Relaxed structures: Sc5PtAu4

In Sc5PtAu4, every Pt atom was replaced by Ru, Rh or Ag. Each began in the structure of Sc5PtAu4, and the atoms and the lattice relaxed within its symmetry.

Sc5PtAu4 (P4/mmm), relaxed in r2SCAN (VASP):
{"group": "P4/mmm", "cell": {"a": 3.367, "c": 16.84}, "sites": [["Au", "2h", 0.5, 0.5, 0.0998], ["Au", "2h", 0.5, 0.5, 0.3044], ["Pt", "1d", 0.5, 0.5, 0.5], ["Sc", "1a", 0, 0, 0], ["Sc", "2g", 0, 0, 0.2022], ["Sc", "2g", 0, 0, 0.4063]]}

Sc5PtAu4 (P4/mmm), relaxed in PBEsol (VASP):
{"group": "P4/mmm", "cell": {"a": 3.34, "c": 16.657}, "sites": [["Au", "2h", 0.5, 0.5, 0.1], ["Au", "2h", 0.5, 0.5, 0.3044], ["Pt", "1d", 0.5, 0.5, 0.5], ["Sc", "1a", 0, 0, 0], ["Sc", "2g", 0, 0, 0.2023], ["Sc", "2g", 0, 0, 0.4062]]}

Sc5PtAu4 (P4/mmm), relaxed in SCAN+rVV10 (VASP):
{"group": "P4/mmm", "cell": {"a": 3.323, "c": 16.724}, "sites": [["Au", "2h", 0.5, 0.5, 0.0994], ["Au", "2h", 0.5, 0.5, 0.3044], ["Pt", "1d", 0.5, 0.5, 0.5], ["Sc", "1a", 0, 0, 0], ["Sc", "2g", 0, 0, 0.2016], ["Sc", "2g", 0, 0, 0.406]]}

Sc5RuAu4 (P4/mmm), relaxed in PBEsol (VASP):
{"group": "P4/mmm", "cell": {"a": 3.281, "c": 16.946}, "sites": [["Au", "2h", 0.5, 0.5, 0.1018], ["Au", "2h", 0.5, 0.5, 0.3074], ["Ru", "1d", 0.5, 0.5, 0.5], ["Sc", "1a", 0, 0, 0], ["Sc", "2g", 0, 0, 0.2059], ["Sc", "2g", 0, 0, 0.4106]]}

Sc5RuAu4 (P4/mmm), relaxed in SCAN+rVV10 (VASP):
{"group": "P4/mmm", "cell": {"a": 3.285, "c": 16.849}, "sites": [["Au", "2h", 0.5, 0.5, 0.1018], ["Au", "2h", 0.5, 0.5, 0.3076], ["Ru", "1d", 0.5, 0.5, 0.5], ["Sc", "1a", 0, 0, 0], ["Sc", "2g", 0, 0, 0.2061], ["Sc", "2g", 0, 0, 0.41]]}

Sc5RhAu4 (P4/mmm), relaxed in PBEsol (VASP):
{"group": "P4/mmm", "cell": {"a": 3.3, "c": 16.856}, "sites": [["Au", "2h", 0.5, 0.5, 0.1012], ["Au", "2h", 0.5, 0.5, 0.3069], ["Rh", "1d", 0.5, 0.5, 0.5], ["Sc", "1a", 0, 0, 0], ["Sc", "2g", 0, 0, 0.2047], ["Sc", "2g", 0, 0, 0.409]]}

Sc5RhAu4 (P4/mmm), relaxed in SCAN+rVV10 (VASP):
{"group": "P4/mmm", "cell": {"a": 3.294, "c": 16.859}, "sites": [["Au", "2h", 0.5, 0.5, 0.1009], ["Au", "2h", 0.5, 0.5, 0.3066], ["Rh", "1d", 0.5, 0.5, 0.5], ["Sc", "1a", 0, 0, 0], ["Sc", "2g", 0, 0, 0.2045], ["Sc", "2g", 0, 0, 0.4076]]}

Sc5AgAu4 (P4/mmm), relaxed in PBEsol (VASP):
{"group": "P4/mmm", "cell": {"a": 3.376, "c": 16.687}, "sites": [["Ag", "1d", 0.5, 0.5, 0.5], ["Au", "2h", 0.5, 0.5, 0.1003], ["Au", "2h", 0.5, 0.5, 0.3001], ["Sc", "1a", 0, 0, 0], ["Sc", "2g", 0, 0, 0.1989], ["Sc", "2g", 0, 0, 0.3974]]}

Sc5AgAu4 (P4/mmm), relaxed in SCAN+rVV10 (VASP):
{"group": "P4/mmm", "cell": {"a": 3.361, "c": 16.761}, "sites": [["Ag", "1d", 0.5, 0.5, 0.5], ["Au", "2h", 0.5, 0.5, 0.1004], ["Au", "2h", 0.5, 0.5, 0.2994], ["Sc", "1a", 0, 0, 0], ["Sc", "2g", 0, 0, 0.1985], ["Sc", "2g", 0, 0, 0.396]]}
